Trigonal Ga3Al2N2Sb3 from first principles

Ga3Al2N2Sb3 was derived from Ga3Al2As2Sb3 (R3m; itself made from GaSb by substitution) by replacing As by N.

Method
We optimised the atoms and lattice with plane-wave PBE in VASP, keeping the symmetry.

Computing times, on virtual CPUs of a shared server
Method | k-points | One run
PBE (VASP) | 7×7×7 | 3.5 min on 2 CPUs
rSCAN (VASP) | 7×7×7 | 13 min on 2 CPUs
One run is the wall time to compute the 10-atom cell from scratch, at fixed geometry with those k-points, plus any analysis of its bands, orbitals and charges, which differs between methods.

An atom moved by 0.8 Å as the cell relaxed, so its bonds may not be those that it was built with. A machine-learned potential finds that this structure, once disturbed, distorts and gains at least 357 meV per atom.

Structure
The crystal is trigonal (R3m). Its primitive cell in fractional coordinates:
a, b, c = 3.8, 3.8, 16.945 Å; α, β, γ = 90°, 96.44°, 120°
Al 0.9617 0.9808 0.9425
Al 0.2043 0.6021 0.8064
Ga 0.442 0.221 0.6631
Ga 0.6156 0.8078 0.4235
Ga 0.7907 0.3953 0.186
N 0.279 0.6395 0.9185
N 0.5193 0.2597 0.779
Sb 0.7205 0.8602 0.5807
Sb 0.8965 0.4482 0.3447
Sb 0.0705 0.0352 0.1057

Properties
Property | PBE
Formation energy (eV/atom) | 0.024
Volume per atom (Å³) | 21.01

It has no band gap in PBE. The machine-learned potential PET-OMAD-S has no result, as its cell changes shape by over a third as it relaxes.

Stability
In PBE it is unstable against its elements.